Relaxed structures: NiBr2

A second layer was laid on a sheet of NiBr2, in different stackings. The atoms and the in-plane lattice relaxed, and the threefold axis kept the layers from sliding.

A sheet of NiBr2, spin-polarized, relaxed in PBE+D3(BJ) (VASP):
3
Lattice="3.6392 0 0 -1.8196 3.1517 0 0 0 15.8135" pbc="T T F"
Br 1.82 1.051 6.493
Ni 0 0 7.907
Br 0 2.101 9.321

A sheet of NiBr2, two layers, parallel, Br over Ni, spin-polarized, relaxed in PBE+D3(BJ) (VASP):
6
Lattice="3.639 0 0 -1.8195 3.1515 0 0 0 21.6573" pbc="T T F"
Br 1.819 1.05 6.379
Ni 0 0 7.794
Br 0 2.101 9.201
Br 0 0 12.457
Ni 0 2.101 13.863
Br 1.819 1.05 15.279

A sheet of NiBr2, two layers, parallel, Br over a deeper Br, spin-polarized, relaxed in PBE+D3(BJ) (VASP):
6
Lattice="3.6398 0 0 -1.8199 3.1521 0 0 0 21.6573" pbc="T T F"
Br 1.82 1.051 6.392
Ni 0 0 7.807
Br 0 2.101 9.213
Br 1.82 1.051 12.445
Ni 0 0 13.85
Br 0 2.101 15.266

A sheet of NiBr2, two layers, turned 180°, Br over Br, spin-polarized, relaxed in PBE+D3(BJ) (VASP):
6
Lattice="3.6364 0 0 -1.8182 3.1492 0 0 0 22.3573" pbc="T T F"
Br 1.818 1.05 6.476
Ni 0 0 7.892
Br 0 2.099 9.303
Br 0 2.099 13.055
Ni 0 0 14.465
Br 1.818 1.05 15.881

A sheet of NiBr2, two layers, turned 180°, Br over a deeper Br, spin-polarized, relaxed in PBE+D3(BJ) (VASP):
6
Lattice="3.6393 0 0 -1.8196 3.1517 0 0 0 21.6573" pbc="T T F"
Br 1.82 1.051 6.388
Ni 0 0 7.804
Br 0 2.101 9.21
Br 1.82 1.051 12.447
Ni 0 2.101 13.854
Br 0 0 15.269
